Relaxed structures: ScGaO3

In ScGaO3, one Sc atom in 6 (6-fold site) was replaced by Cd or Hg. All runs used one cell of 30 atoms, in which the atoms and the lattice relaxed.

Cd substituting for Sc (6-fold site) in ScGaO3 (Cm), 1 in 6, spin-polarized, relaxed in r2SCAN:
30
Lattice="-1.5963 6.2636 -3.1197 6.6729 -3.113 -1.5523 -5.0827 -3.1467 -4.6761" pbc="T T T"
O 0.084 -1.609 -7.785
Ga -2.044 1.052 -7.783
Sc -4.666 1.953 -6.253
O -0.894 -3.99 -6.23
Sc -1.13 -1.953 -6.23
O -1.893 -0.119 -6.203
O 2.17 0.502 -6.237
Ga 0.802 1.834 -6.246
O -2.526 2.277 -6.229
O 1.445 -4.739 -4.681
O 0.095 -1.605 -4.681
Ga -4.274 -1.236 -4.667
O 4.153 -0.839 -4.678
O -4.115 0.661 -4.674
Ga -2.017 1.107 -4.686
O -0.133 1.598 -4.673
O 3.132 3.02 -4.681
O -1.661 4.679 -4.688
O -2.833 -2.476 -4.572
Sc 2.027 -1.176 -4.646
Sc 3.923 1.2 -4.641
O 2.652 -2.567 -3.245
Sc -1.155 -1.958 -3.16
O 2.25 0.636 -3.212
Ga 4.657 -2.043 -3.099
O -1.87 -0.088 -3.121
Ga 0.822 1.876 -3.112
O 1.042 3.733 -2.997
Cd 1.971 -1.191 -1.564
O -0.107 1.52 -1.549

Cd substituting for Sc (6-fold site) in ScGaO3 (Cm), 1 in 6, spin-polarized, relaxed in PBE:
30
Lattice="-1.6125 6.3218 -3.154 6.7511 -3.1405 -1.5719 -5.1432 -3.1792 -4.7293" pbc="T T T"
O 0.09 -1.624 -7.869
Ga -2.072 1.062 -7.872
O -0.923 -4.022 -6.305
Sc -1.119 -1.966 -6.298
O -1.912 -0.129 -6.274
O 2.186 0.491 -6.31
Ga 0.812 1.843 -6.319
Sc -4.716 1.975 -6.318
O -2.569 2.301 -6.298
O 1.456 -4.781 -4.739
O 0.102 -1.625 -4.734
Ga -4.319 -1.251 -4.72
Sc 2.056 -1.187 -4.705
O 4.186 -0.837 -4.731
O -4.177 0.675 -4.728
Ga -2.044 1.117 -4.734
Sc 3.989 1.215 -4.686
O -0.136 1.619 -4.726
O 3.179 3.047 -4.737
O -1.677 4.704 -4.733
O -2.86 -2.499 -4.611
O 2.675 -2.588 -3.292
O 2.282 0.643 -3.261
Sc -1.148 -1.97 -3.196
O -1.889 -0.1 -3.163
Ga 4.707 -2.069 -3.146
Ga 0.837 1.889 -3.149
O 1.052 3.773 -3.022
Cd 1.99 -1.208 -1.584
O -0.106 1.534 -1.567

Hg substituting for Sc (6-fold site) in ScGaO3 (Cm), 1 in 6, spin-polarized, relaxed in r2SCAN:
30
Lattice="-1.6045 6.2969 -3.103 6.6663 -3.1542 -1.5722 -5.0551 -3.166 -4.6836" pbc="T T T"
O 0.105 -1.628 -7.774
Ga -2.032 1.001 -7.769
Ga 0.797 1.797 -6.258
O -0.997 -4.044 -6.247
Sc -1.125 -1.952 -6.228
O -1.898 -0.14 -6.199
O 2.174 0.483 -6.244
Sc -4.638 2.015 -6.249
O -2.531 2.286 -6.242
O 1.441 -4.778 -4.718
O 0.128 -1.643 -4.704
Ga -4.242 -1.209 -4.667
Sc 2.057 -1.187 -4.669
O 4.145 -0.853 -4.67
O -4.109 0.686 -4.679
Ga -2.036 1.105 -4.678
O -0.144 1.609 -4.684
O 3.117 3.018 -4.678
O -1.585 4.676 -4.658
Sc 3.944 1.204 -4.629
O -2.799 -2.436 -4.539
O 2.673 -2.645 -3.316
Ga 4.655 -2.151 -3.164
Sc -1.097 -1.953 -3.17
O -1.839 -0.108 -3.16
O 2.248 0.666 -3.235
Ga 0.787 1.851 -3.11
O 1.031 3.711 -2.94
Hg 1.994 -1.262 -1.577
O -0.123 1.531 -1.528

Hg substituting for Sc (6-fold site) in ScGaO3 (Cm), 1 in 6, spin-polarized, relaxed in PBE:
30
Lattice="-1.6161 6.3577 -3.1486 6.7412 -3.1738 -1.5874 -5.1217 -3.1994 -4.7426" pbc="T T T"
O 0.107 -1.645 -7.875
Ga -2.067 1.016 -7.872
O -1.037 -4.068 -6.328
Sc -1.118 -1.962 -6.31
O -1.904 -0.14 -6.277
O 2.178 0.47 -6.325
Ga 0.8 1.808 -6.34
Sc -4.691 2.027 -6.322
O -2.575 2.316 -6.319
O 1.44 -4.812 -4.774
O 0.128 -1.659 -4.764
Ga -4.299 -1.229 -4.725
Sc 2.08 -1.194 -4.729
O 4.175 -0.846 -4.731
O -4.167 0.696 -4.738
Ga -2.061 1.122 -4.737
Sc 4.006 1.226 -4.682
O -0.148 1.638 -4.742
O 3.176 3.055 -4.741
O -1.617 4.711 -4.727
O -2.832 -2.452 -4.578
O 2.704 -2.669 -3.367
O 2.286 0.69 -3.299
Ga 4.703 -2.158 -3.195
Sc -1.103 -1.972 -3.222
O -1.85 -0.108 -3.197
Ga 0.807 1.874 -3.152
O 1.053 3.754 -2.967
Hg 1.996 -1.268 -1.597
O -0.12 1.547 -1.551
